ZrGe5P8 (I-4)

This crystal was built from Zr3N4 (I-43d) by replacing 83.3% of the Zr by Ge in an ordered pattern, then replacing N by P.

VASP relaxed the cell in r2SCAN, with PBE PAW potentials (P, Ge_d, Zr_sv), a 520 eV cutoff, Gaussian smearing of 0.1 eV. A copy was also relaxed with PBEsol (Quantum ESPRESSO) and the machine-learned potential PET-MAD-S 1.6.

Computing times, on virtual CPUs of a shared Intel Xeon server
Method | k-points | One run
r2SCAN (VASP) | 6×6×6 | not given
PBEsol (Quantum ESPRESSO) | 6×6×6 | 3.7 min on 8 CPUs
OFR2 (VASP) | 6×6×6 | not given
revTPSS (VASP) | 6×6×6 | not given
HSE06 (VASP) | 4×4×4 | not given
PET-MAD-S 1.6 | n/a | under 1 s on 1 CPU
One run is the wall time to compute the 14-atom cell from scratch, at fixed geometry with those k-points, plus any analysis of its bands, orbitals and charges, which differs between methods.

An atom moved by 0.8 Å as the cell relaxed, so its bonds may not be those that it was built with. The cell's proportions changed by 29% as it relaxed. A machine-learned potential finds that this structure, once disturbed, distorts and gains at least 51 meV per atom. The formation energy's elemental references include orthorhombic P. The density of states is a broadened average over interpolated bands, and can be 20% or more from the value at the Fermi level itself.

The crystal is tetragonal (I-4). Its primitive cell in POSCAR format:
ZrGe5P8
1.0
-3.516 4.4331 4.4331
3.516 -4.4331 4.4331
3.516 4.4331 -4.4331
P Ge Zr
8 5 1
Direct
0.0199 0.4429 0.9954
0.0525 0.577 0.5571
0.4801 0.4755 0.423
0.4475 0.0046 0.5245
0.9429 0.0307 0.5251
0.5057 0.4749 0.9178
0.5571 0.0822 0.0878
0.9943 0.9122 0.9693
0.4011 0.6623 0.7535
0.5912 0.7387 0.3377
0.0989 0.8524 0.2613
0.9088 0.2465 0.1476
0.25 0.125 0.875
0.75 0.375 0.625

At 0 K, PET-MAD-S 1.6 finds it unstable, with imaginary vibration at the zone centre (down to 56i cm⁻¹). In r2SCAN it is unstable against its elements.

Property | r2SCAN | PBEsol | PET-MAD-S 1.6
Formation energy (eV/atom) | 0.042 | 0.004 | 0.046
Volume per atom (Å³) | 19.74 | 19.08 | 19.81
Density of states within 0.4 eV of E_F (states/eV per atom) | 0.23 | 0.29 | n/a

It has no band gap in r2SCAN.